NbPtS4 (C2/m)

NbPtS4 was built from NbPtTe4 (C2/m; itself made from PtTe2 by substitution) by replacing Te by S.

How was it computed?
Structure relaxed by PBE+D3(BJ) in the program VASP.

Computing times, on virtual CPUs of a shared server
Method | k-points | One run
PBE+D3(BJ) (VASP) | 11×11×11 | 2.8 min on 4 CPUs
r2SCAN (VASP) | 11×11×11 | 7.3 min on 6 CPUs
One run is the wall time to compute the 6-atom cell from scratch, at fixed geometry with those k-points, plus any analysis of its bands, orbitals and charges, which differs between methods.

A machine-learned potential finds that this structure, once disturbed, distorts and gains at least 48 meV per atom. The density of states is a broadened average over interpolated bands, and can be 20% or more from the value at the Fermi level itself. The formation energy's elemental references include the S8 molecule.

Where are the atoms?
The crystal is monoclinic (C2/m). Its primitive cell in JSON:
{"lattice_angstrom": [[0.0, -3.4794, 0.0], [-6.2052, 1.7397, -0.4051], [-2.9933, 1.7397, -5.4243]], "species": ["Nb", "S", "S", "S", "S", "Pt"], "fractional": [[0.0, 0.0, 0.0], [0.8727, 0.5343, 0.2111], [0.1273, 0.4657, 0.7889], [0.3688, 0.0423, 0.6952], [0.6312, 0.9577, 0.3048], [0.5, 0.5, 0.5]]}

What does the calculation predict?
Formation energy (eV/atom): PBE+D3(BJ) gives −0.641
Volume per atom (Å³): PBE+D3(BJ) gives 18.82
Density of states at E_F (states/eV per atom): PBE+D3(BJ) gives 0.62

It has no band gap in PBE+D3(BJ), and the states at the Fermi level are mainly Nb d and Pt d. Local-orbital vdW-DF2 in the program SIESTA disagrees on the volume per atom, giving 22.16 Å³.